Relaxed structures: BaSi2

In BaSi2, one Si atom in 32 was replaced by S, Se or Tl. All runs used one cell of 48 atoms, in which the atoms and the lattice relaxed.

BaSi2 (P4332), relaxed in PBEsol:
{"group": "P4_332", "cell": {"a": 6.659}, "sites": [["Ba", "4b", 0.125, 0.875, 0.375], ["Si", "8c", 0.0804, 0.4196, 0.5804]]}

S substituting for Si in BaSi2 (P4332), 1 in 32, relaxed in PBEsol:
48
Lattice="6.6059 6.6627 6.5806 -6.6415 6.7873 -6.6685 -6.6666 -6.7512 6.729" pbc="T T T"
Ba -5.729 7.64 -5.743
Ba -4.192 5.899 -2.478
Si -1.166 12.283 -1.214
Si -7.78 5.561 -1.131
Si -1.149 5.588 -1.137
Ba -2.613 9.214 -0.991
Ba -2.501 2.522 -0.826
Ba -9.183 2.531 -0.708
Si -6.127 3.886 -0.546
Si -2.818 6.164 0.529
Ba -5.798 0.825 0.837
Ba 0.776 7.681 0.768
Ba -5.854 7.532 0.913
Si -4.476 4.478 1.119
Si -2.261 7.865 2.138
Si -2.207 1.118 2.173
Si -8.743 0.968 2.284
Ba -0.883 10.902 2.415
Ba -7.552 4.129 2.468
Ba -0.724 4.14 2.477
Ba -7.451 -2.514 2.609
Si 2.762 9.549 2.724
Si -3.851 2.81 2.78
Si -0.596 7.231 3.799
Si -0.612 0.488 3.881
Si -7.147 0.498 3.973
Ba 2.444 5.833 4.032
Ba -4.166 5.847 4.146
Ba -4.098 -0.837 4.17
Si -5.513 2.202 4.446
Si 1.08 8.892 4.365
Si 0.954 2.09 4.612
Si -1.149 5.546 5.458
Ba -2.498 2.531 5.819
Si -6.142 -2.841 6.097
Si -6.165 3.873 6.085
Si 0.495 3.88 6.101
Si 3.81 6.085 7.111
Si -2.744 -0.454 7.155
Si -2.788 6.083 7.192
Si -4.512 -1.961 7.589
Si 2.159 4.424 7.754
Si -4.503 4.455 7.765
S -3.974 -3.628 8.936
Si -2.238 1.141 8.878
Si 2.735 2.75 9.437
Si -0.618 0.426 10.545
Si 1.071 2.095 11.092

Se substituting for Si in BaSi2 (P4332), 1 in 32, relaxed in PBEsol:
48
Lattice="6.6447 6.6451 6.6454 -6.6807 6.717 -6.6813 -6.6805 -6.681 6.717" pbc="T T T"
Ba -7.523 4.197 -4.152
Ba -4.219 5.912 -2.506
Si -7.806 5.565 -1.125
Si -1.159 5.555 -1.117
Ba -2.601 9.173 -0.877
Ba -9.193 2.504 -0.768
Ba -2.526 2.528 -0.834
Si -6.152 3.886 -0.54
Si -2.837 6.139 0.537
Ba -5.774 0.845 0.836
Ba 0.77 0.775 0.776
Ba 0.792 7.594 0.811
Ba -5.878 7.515 0.916
Si -4.505 4.459 1.134
Si -8.707 0.996 2.242
Si -2.222 1.14 2.194
Si -2.264 7.813 2.184
Ba -7.567 4.122 2.493
Ba -0.811 4.174 2.47
Ba -7.497 -2.473 2.603
Se 2.641 2.66 2.662
Si -3.872 2.813 2.81
Si 2.766 9.496 2.779
Si -0.587 0.546 3.892
Si -0.584 7.216 3.852
Si -7.154 0.533 3.967
Ba 2.45 5.804 4.088
Ba -4.12 -0.81 4.209
Ba -4.196 5.845 4.163
Si 1.09 8.864 4.425
Si -5.523 2.22 4.489
Si 0.952 2.204 4.665
Si 5.486 5.493 5.494
Si -1.169 5.562 5.53
Ba -2.515 2.566 5.872
Si -6.14 -2.79 6.138
Si -6.185 3.892 6.121
Si 0.49 3.93 6.216
Si -2.757 -0.467 7.215
Si -2.832 6.101 7.23
Si 3.85 6.084 7.185
Si -4.483 -2.019 7.678
Si -4.53 4.466 7.822
Si 2.178 4.452 7.848
Si -2.236 1.165 8.903
Si 2.771 2.773 9.498
Si -0.604 0.503 10.575
Si 1.097 2.157 11.148

Tl substituting for Si in BaSi2 (P4332), 1 in 32, relaxed in PBEsol:
{"group": "R3", "cell": {"a": 18.965, "c": 11.54}, "sites": [["Ba", "3a", 0, 0, 0.1137], ["Ba", "9b", 0.0016, 0.1289, 0.627], ["Ba", "9b", 0.0422, 0.2097, 0.9591], ["Ba", "9b", 0.0426, 0.7089, 0.9606], ["Ba", "9b", 0.1683, 0.461, 0.9602], ["Ba", "9b", 0.1683, 0.8317, 0.4597], ["Si", "3a", 0, 0, 0.8264], ["Si", "9b", 0.0272, 0.3046, 0.7229], ["Si", "9b", 0.0279, 0.8032, 0.7244], ["Si", "9b", 0.0318, 0.8796, 0.3882], ["Si", "9b", 0.0559, 0.3624, 0.1932], ["Si", "9b", 0.0565, 0.861, 0.1912], ["Si", "9b", 0.1341, 0.6941, 0.1962], ["Si", "9b", 0.1385, 0.11, 0.8589], ["Si", "9b", 0.1662, 0.3342, 0.1624], ["Si", "9b", 0.1667, 0.3343, 0.7538], ["Si", "9b", 0.1932, 0.1368, 0.0554], ["Tl", "3a", 0, 0, 0.4197]]}
